Relaxed structures: GaAlP2

Films of GaAlP2 with (11-20) faces were cut to different thicknesses. Each has the bulk's composition, and bare surfaces. The in-plane lattice was held at the bulk's, and all atoms relaxed.

The (11-20) surface of GaAlP2 (P3m1), 5.7 Å film, relaxed in LDA (VASP):
12
Lattice="6.2959 0 0 0 6.6188 0 0 0 16.8214" pbc="T T F"
P 3.957 1.232 6.323
P 0.831 5.383 6.318
Al 6.154 0.775 6.85
Ga 2.996 5.847 6.858
Ga 3.276 2.131 8.411
P 0.883 2.216 8.411
P 4.026 4.401 8.411
Al 0.139 4.49 8.411
Al 6.154 0.775 9.971
Ga 2.996 5.847 9.963
P 3.957 1.232 10.498
P 0.831 5.383 10.503

The (11-20) surface of GaAlP2 (P3m1), 7.6 Å film, relaxed in LDA (VASP):
16
Lattice="6.2959 0 0 0 6.6188 0 0 0 18.7321" pbc="T T F"
P 3.948 1.201 6.344
P 0.821 5.421 6.3
Ga 2.96 5.854 6.948
Al 6.118 0.755 6.962
Ga 3.228 2.177 8.34
Al 0.093 4.448 8.3
P 0.862 2.216 8.442
P 4.006 4.404 8.416
P 4.006 1.094 10.316
P 0.862 5.525 10.29
Al 0.093 1.138 10.432
Ga 3.228 5.487 10.392
Ga 2.96 2.545 11.784
Al 6.118 4.064 11.77
P 0.821 2.111 12.432
P 3.948 4.51 12.388

The (11-20) surface of GaAlP2 (P3m1), 9.6 Å film, relaxed in LDA (VASP):
20
Lattice="6.2959 0 0 0 6.6188 0 0 0 20.6428" pbc="T T F"
P 3.928 1.207 6.346
P 0.804 5.407 6.321
Al 6.1 0.751 6.935
Ga 2.942 5.86 6.944
Al 0.079 4.453 8.337
P 0.856 2.226 8.392
Ga 3.218 2.17 8.358
P 3.994 4.394 8.401
Al 0.068 1.118 10.321
P 3.987 1.115 10.321
P 0.84 5.504 10.321
Ga 3.201 5.513 10.321
P 3.994 4.394 12.241
P 0.856 2.226 12.251
Ga 3.218 2.17 12.284
Al 0.079 4.453 12.306
Al 6.1 0.751 13.707
Ga 2.942 5.86 13.699
P 3.928 1.207 14.297
P 0.804 5.407 14.322

The (11-20) surface of GaAlP2 (P3m1), 11.5 Å film, relaxed in LDA (VASP):
24
Lattice="6.2959 0 0 0 6.6188 0 0 0 22.5535" pbc="T T F"
P 0.797 5.411 6.308
P 3.921 1.204 6.354
Al 6.095 0.75 6.943
Ga 2.934 5.855 6.946
Al 0.065 4.444 8.313
P 0.843 2.222 8.41
Ga 3.203 2.179 8.355
P 3.983 4.397 8.409
P 3.98 1.107 10.308
P 0.838 5.515 10.282
Ga 3.192 5.512 10.34
Al 0.055 1.117 10.35
Ga 3.192 2.202 12.213
Al 0.055 4.427 12.203
P 3.98 4.416 12.246
P 0.838 2.206 12.271
P 3.983 1.088 14.144
P 0.843 5.531 14.143
Al 0.065 1.135 14.24
Ga 3.203 5.488 14.199
Ga 2.934 2.546 15.608
Al 6.095 4.06 15.611
P 0.797 2.101 16.246
P 3.921 4.513 16.199
